Relaxed structures: Sr2ZrSnO6

In Sr2ZrSnO6, one Sn atom in 4 was replaced by In or Bi. All runs used one cell of 40 atoms, in which the atoms and the lattice relaxed.

In substituting for Sn in Sr2ZrSnO6 (P21/c), 1 in 4, spin-polarized, relaxed in r2SCAN:
{"group": "P-1", "cell": {"a": 8.181, "b": 8.183, "c": 10.009, "alpha": 114.04, "beta": 113.95, "gamma": 90.27}, "sites": [["In", "1d", 0.5, 0, 0], ["O", "2i", 0.0209, 0.3002, 0.5378], ["O", "2i", 0.0525, 0.2692, 0.0343], ["O", "2i", 0.0819, 0.1012, 0.252], ["O", "2i", 0.1492, 0.6652, 0.2467], ["O", "2i", 0.2313, 0.5178, 0.9661], ["O", "2i", 0.2362, 0.0192, 0.5346], ["O", "2i", 0.2618, 0.4786, 0.4606], ["O", "2i", 0.2658, 0.9844, 0.0406], ["O", "2i", 0.3445, 0.8264, 0.7436], ["O", "2i", 0.4137, 0.4033, 0.7477], ["O", "2i", 0.4446, 0.2341, 0.9602], ["O", "2i", 0.4806, 0.2006, 0.4661], ["Sn", "1c", 0, 0.5, 0], ["Sn", "2i", 0.2495, 0.2505, 0.4998], ["Sr", "2i", 0.1095, 0.6358, 0.7503], ["Sr", "2i", 0.1137, 0.1411, 0.749], ["Sr", "2i", 0.3866, 0.3551, 0.2484], ["Sr", "2i", 0.3941, 0.864, 0.2516], ["Zr", "1a", 0, 0, 0], ["Zr", "1e", 0.5, 0.5, 0], ["Zr", "2i", 0.2496, 0.7492, 0.4987]]}

In substituting for Sn in Sr2ZrSnO6 (P21/c), 1 in 4, spin-polarized, relaxed in PBEsol:
{"group": "P-1", "cell": {"a": 8.154, "b": 8.156, "c": 9.966, "alpha": 113.98, "beta": 113.9, "gamma": 90.45}, "sites": [["In", "1d", 0.5, 0, 0], ["O", "2i", 0.0216, 0.3035, 0.5406], ["O", "2i", 0.0555, 0.2698, 0.0367], ["O", "2i", 0.0774, 0.0998, 0.2513], ["O", "2i", 0.1506, 0.6695, 0.2473], ["O", "2i", 0.2307, 0.5184, 0.9634], ["O", "2i", 0.2356, 0.0197, 0.5373], ["O", "2i", 0.262, 0.4778, 0.4573], ["O", "2i", 0.2666, 0.9842, 0.0436], ["O", "2i", 0.3434, 0.8224, 0.743], ["O", "2i", 0.4177, 0.4047, 0.7484], ["O", "2i", 0.4416, 0.2334, 0.958], ["O", "2i", 0.48, 0.1974, 0.4635], ["Sn", "1c", 0, 0.5, 0], ["Sn", "2i", 0.2495, 0.2506, 0.4997], ["Sr", "2i", 0.1075, 0.6373, 0.7505], ["Sr", "2i", 0.1129, 0.1438, 0.7493], ["Sr", "2i", 0.3879, 0.3521, 0.248], ["Sr", "2i", 0.3968, 0.8628, 0.2513], ["Zr", "1a", 0, 0, 0], ["Zr", "1e", 0.5, 0.5, 0], ["Zr", "2i", 0.2497, 0.7492, 0.4988]]}

Bi substituting for Sn in Sr2ZrSnO6 (P21/c), 1 in 4, spin-polarized, relaxed in r2SCAN:
{"group": "P-1", "cell": {"a": 8.217, "b": 8.218, "c": 10.042, "alpha": 113.97, "beta": 113.94, "gamma": 90.41}, "sites": [["Bi", "1d", 0.5, 0, 0], ["O", "2i", 0.0211, 0.2979, 0.5391], ["O", "2i", 0.0562, 0.2683, 0.0324], ["O", "2i", 0.0775, 0.1015, 0.2518], ["O", "2i", 0.1481, 0.6608, 0.2473], ["O", "2i", 0.2329, 0.5252, 0.9691], ["O", "2i", 0.2386, 0.0176, 0.5341], ["O", "2i", 0.2588, 0.4762, 0.4576], ["O", "2i", 0.2659, 0.9806, 0.0486], ["O", "2i", 0.3397, 0.8118, 0.7401], ["O", "2i", 0.4139, 0.4035, 0.7473], ["O", "2i", 0.4321, 0.2344, 0.9535], ["O", "2i", 0.4809, 0.2024, 0.4661], ["Sn", "1c", 0, 0.5, 0], ["Sn", "2i", 0.2484, 0.2502, 0.4992], ["Sr", "2i", 0.1011, 0.6308, 0.7486], ["Sr", "2i", 0.107, 0.1442, 0.7451], ["Sr", "2i", 0.3845, 0.3614, 0.2512], ["Sr", "2i", 0.393, 0.8599, 0.2558], ["Zr", "1a", 0, 0, 0], ["Zr", "1e", 0.5, 0.5, 0], ["Zr", "2i", 0.2499, 0.7476, 0.4991]]}

Bi substituting for Sn in Sr2ZrSnO6 (P21/c), 1 in 4, spin-polarized, relaxed in PBEsol (doubtful):
{"group": "P-1", "cell": {"a": 8.189, "b": 8.19, "c": 9.999, "alpha": 113.91, "beta": 113.91, "gamma": 90.57}, "sites": [["Bi", "1d", 0.5, 0, 0], ["O", "2i", 0.0216, 0.301, 0.5417], ["O", "2i", 0.0584, 0.2688, 0.0347], ["O", "2i", 0.0733, 0.0999, 0.2509], ["O", "2i", 0.1499, 0.6645, 0.2482], ["O", "2i", 0.2324, 0.5248, 0.9663], ["O", "2i", 0.238, 0.0181, 0.537], ["O", "2i", 0.2594, 0.4756, 0.4548], ["O", "2i", 0.2667, 0.9816, 0.0514], ["O", "2i", 0.3388, 0.8073, 0.7397], ["O", "2i", 0.4179, 0.4044, 0.7481], ["O", "2i", 0.4306, 0.2338, 0.9517], ["O", "2i", 0.4803, 0.1991, 0.4637], ["Sn", "1c", 0, 0.5, 0], ["Sn", "2i", 0.2482, 0.2501, 0.4991], ["Sr", "2i", 0.0988, 0.6318, 0.7487], ["Sr", "2i", 0.1062, 0.1469, 0.7455], ["Sr", "2i", 0.3855, 0.3591, 0.2511], ["Sr", "2i", 0.3955, 0.8586, 0.2559], ["Zr", "1a", 0, 0, 0], ["Zr", "1e", 0.5, 0.5, 0], ["Zr", "2i", 0.2502, 0.7479, 0.4995]]}
